Relaxed structures: Sr2Ir3CuGa4

The amount of Ca in Sr2Ir3CuGa4 was varied, by putting it in place of one Sr atom in cells of 50 and 20 atoms. In each cell the atoms and the lattice relaxed.

Sr2Ir3CuGa4 (P-4m2), relaxed in HSE06:
{"group": "P-4m2", "cell": {"a": 4.311, "c": 10.27}, "sites": [["Cu", "1b", 0.5, 0.5, 0], ["Ga", "1c", 0.5, 0.5, 0.5], ["Ga", "1d", 0, 0, 0.5], ["Ga", "2g", 0, 0.5, 0.1244], ["Ir", "1a", 0, 0, 0], ["Ir", "2g", 0, 0.5, 0.3703], ["Sr", "2g", 0, 0.5, 0.7512]]}

Ca substituting for Sr in Sr2Ir3CuGa4 (P-4m2), 10% Ca, relaxed in r2SCAN:
50
Lattice="-4.2969 -8.5769 0 -8.5753 4.2792 0 0 0 -10.2652" pbc="T T T"
Cu -6.451 -6.455 -10.259
Ir -8.597 -4.287 -10.26
Ir -4.279 -4.297 -10.26
Cu -10.726 -2.153 -10.254
Cu -6.425 -2.13 -10.259
Cu -2.115 -2.148 -10.254
Ir -8.576 0.017 -10.253
Ir -4.29 -0.004 -10.254
Cu -6.464 2.141 -10.254
Ir -8.578 4.255 -10.253
Ga -10.743 -4.312 -8.979
Ga -6.438 -4.292 -9.002
Ga -10.709 0.007 -8.979
Ga -6.444 0.017 -8.978
Ga -2.135 -0.024 -8.978
Sr -4.295 -6.434 -7.717
Sr -8.581 -2.15 -7.717
Sr -4.292 -2.147 -7.716
Ca -8.577 2.136 -7.7
Sr -4.287 2.14 -7.716
Ir -10.745 -4.311 -6.476
Ir -6.438 -4.292 -6.473
Ir -10.706 0.006 -6.476
Ir -6.452 0.013 -6.475
Ir -2.127 -0.021 -6.475
Ga -6.444 -6.444 -5.14
Ga -8.591 -4.29 -5.141
Ga -4.285 -4.294 -5.141
Ga -10.726 -2.153 -5.144
Ga -6.432 -2.14 -5.14
Ga -2.139 -2.146 -5.139
Ga -8.58 -0.001 -5.14
Ga -4.29 -0.004 -5.147
Ga -6.44 2.139 -5.139
Ga -8.574 4.273 -5.14
Ir -4.298 -6.438 -3.8
Ir -4.286 -2.15 -3.802
Ir -8.578 -2.146 -3.8
Ir -8.577 2.136 -3.802
Ir -4.293 2.143 -3.802
Sr -10.726 -4.29 -2.552
Sr -10.725 -0.015 -2.552
Sr -6.428 -0.006 -2.553
Sr -2.151 -0.001 -2.553
Sr -6.438 -4.292 -2.548
Ga -4.299 -6.449 -1.266
Ga -8.577 -2.135 -1.266
Ga -4.277 -2.149 -1.268
Ga -8.577 2.136 -1.295
Ga -4.302 2.142 -1.268

Ca substituting for Sr in Sr2Ir3CuGa4 (P-4m2), 10% Ca, relaxed in PBEsol:
50
Lattice="-4.2468 -8.4885 0 -8.493 4.2439 0 0 0 -10.2862" pbc="T T T"
Cu -6.381 -6.385 -10.281
Ir -4.233 -4.251 -10.282
Ir -8.507 -4.238 -10.282
Cu -10.616 -2.122 -10.275
Cu -6.359 -2.104 -10.281
Cu -2.094 -2.125 -10.277
Ir -8.489 0.023 -10.275
Ir -4.247 0 -10.275
Cu -6.399 2.125 -10.277
Ir -8.497 4.22 -10.275
Ga -10.631 -4.261 -8.986
Ga -6.37 -4.244 -9.01
Ga -10.602 0.016 -8.986
Ga -6.378 0.021 -8.985
Ga -2.115 -0.022 -8.985
Sr -4.246 -6.367 -7.733
Sr -8.494 -2.122 -7.733
Sr -4.248 -2.122 -7.731
Ca -8.493 2.122 -7.714
Sr -4.245 2.122 -7.731
Ir -10.634 -4.26 -6.497
Ir -6.37 -4.244 -6.496
Ir -10.599 0.016 -6.497
Ir -6.388 0.018 -6.496
Ir -2.106 -0.018 -6.496
Ga -6.372 -6.374 -5.151
Ga -8.5 -4.242 -5.153
Ga -4.24 -4.247 -5.153
Ga -10.616 -2.122 -5.155
Ga -6.367 -2.115 -5.151
Ga -4.247 0 -5.157
Ga -2.119 -2.123 -5.146
Ga -8.494 0.003 -5.147
Ga -6.374 2.122 -5.146
Ga -8.492 4.24 -5.147
Ir -8.496 -6.364 -3.8
Ir -4.249 -6.368 -3.798
Ir -8.491 -2.12 -3.798
Ir -4.244 -2.125 -3.8
Ir -8.493 2.122 -3.802
Sr -2.125 -4.251 -2.557
Sr -10.614 -4.238 -2.557
Sr -6.37 -4.244 -2.554
Sr -6.364 -0.001 -2.559
Sr -2.13 0.001 -2.559
Ga -4.251 -6.382 -1.281
Ga -8.489 -2.107 -1.281
Ga -4.233 -2.124 -1.283
Ga -8.493 2.122 -1.311
Ga -4.26 2.124 -1.283

Ca substituting for Sr in Sr2Ir3CuGa4 (P-4m2), 10% Ca, relaxed in HSE06:
50
Lattice="-4.3086 -8.6082 0 -8.6094 4.3002 0 0 0 -10.2545" pbc="T T T"
Cu -6.471 -6.473 -10.249
Ir -8.624 -4.299 -10.25
Ir -4.296 -4.312 -10.25
Cu -10.764 -2.156 -10.242
Cu -2.122 -2.155 -10.242
Cu -6.449 -2.139 -10.249
Ir -8.61 0.021 -10.243
Ir -4.305 -0.002 -10.243
Cu -6.489 2.151 -10.242
Ir -8.611 4.277 -10.243
Ga -10.778 -4.323 -8.97
Ga -6.46 -4.306 -8.989
Ga -10.751 0.012 -8.97
Ga -6.468 0.017 -8.971
Ga -2.143 -0.02 -8.971
Sr -4.307 -6.456 -7.701
Sr -8.613 -2.156 -7.701
Sr -4.306 -2.152 -7.702
Ca -8.61 2.149 -7.683
Sr -4.305 2.149 -7.702
Ir -10.785 -4.324 -6.469
Ir -6.46 -4.306 -6.464
Ir -10.744 0.013 -6.469
Ir -6.477 0.016 -6.47
Ir -2.134 -0.02 -6.47
Ga -6.466 -6.468 -5.136
Ga -8.622 -4.304 -5.137
Ga -4.297 -4.307 -5.137
Ga -10.764 -2.156 -5.14
Ga -2.148 -2.152 -5.132
Ga -6.454 -2.143 -5.136
Ga -8.611 0.001 -5.132
Ga -4.305 -0.002 -5.142
Ga -6.463 2.149 -5.132
Ga -8.609 4.296 -5.132
Ir -8.618 -6.454 -3.796
Ir -4.311 -6.459 -3.796
Ir -8.608 -2.152 -3.796
Ir -4.301 -2.157 -3.796
Ir -8.61 2.149 -3.8
Sr -10.764 -4.3 -2.556
Sr -6.46 -4.306 -2.555
Sr -10.765 -0.011 -2.556
Sr -6.451 -0.003 -2.557
Sr -2.16 0 -2.557
Ga -4.311 -6.473 -1.266
Ga -4.292 -2.156 -1.267
Ga -8.608 -2.139 -1.266
Ga -8.61 2.149 -1.295
Ga -4.319 2.153 -1.267

Ca substituting for Sr in Sr2Ir3CuGa4 (P-4m2), 25% Ca, relaxed in r2SCAN:
20
Lattice="4.2829 4.2737 0 -4.2829 4.2737 0 0 -4.2737 10.2318" pbc="T T T"
Ir 0 4.328 0.025
Cu -2.07 6.411 0.024
Cu 2.07 6.411 0.024
Ir 0 8.493 0.025
Ga -2.141 4.274 1.276
Ga 2.141 4.274 1.276
Sr 0 2.137 2.535
Ca 0 6.411 2.527
Ir -2.141 4.274 3.764
Ir 2.141 4.274 3.764
Ga 0 -0.037 5.091
Ga -2.175 2.137 5.096
Ga 2.175 2.137 5.096
Ga 0 4.311 5.091
Ir 0 2.137 6.386
Ir 0 -2.137 6.503
Sr -2.141 0 7.697
Sr 2.141 0 7.697
Ga 0 2.137 8.894
Ga 0 -2.137 9.066

Ca substituting for Sr in Sr2Ir3CuGa4 (P-4m2), 25% Ca, relaxed in PBEsol:
20
Lattice="4.2424 4.2333 0 -4.2424 4.2333 0 0 -4.2333 10.2511" pbc="T T T"
Ir 0 4.291 0.023
Cu -2.049 6.35 0.021
Cu 2.049 6.35 0.021
Ir 0 8.409 0.023
Ga -2.121 4.233 1.288
Ga 2.121 4.233 1.288
Sr 0 2.117 2.54
Ca 0 6.35 2.531
Ir -2.121 4.233 3.764
Ir 2.121 4.233 3.764
Ga 0 -0.037 5.103
Ga -2.155 2.117 5.108
Ga 2.155 2.117 5.108
Ga 0 4.27 5.103
Ir 0 2.117 6.404
Ir 0 -2.117 6.529
Sr -2.121 0 7.711
Sr 2.121 0 7.711
Ga 0 2.117 8.894
Ga 0 -2.117 9.074

Ca substituting for Sr in Sr2Ir3CuGa4 (P-4m2), 25% Ca, relaxed in HSE06:
20
Lattice="4.3099 4.2985 0 -4.3099 4.2985 0 0 -4.2985 10.1825" pbc="T T T"
Ir 0 4.359 0.025
Cu -2.073 6.448 0.025
Cu 2.073 6.448 0.025
Ir 0 8.537 0.025
Ga -2.155 4.299 1.263
Ga 2.155 4.299 1.263
Sr 0 2.149 2.526
Ca 0 6.448 2.516
Ir -2.155 4.299 3.749
Ir 2.155 4.299 3.749
Ga 0 -0.042 5.065
Ga -2.192 2.149 5.072
Ga 2.192 2.149 5.072
Ga 0 4.34 5.065
Ir 0 2.149 6.342
Ir 0 -2.149 6.48
Sr -2.155 0 7.659
Sr 2.155 0 7.659
Ga 0 2.149 8.839
Ga 0 -2.149 9.042
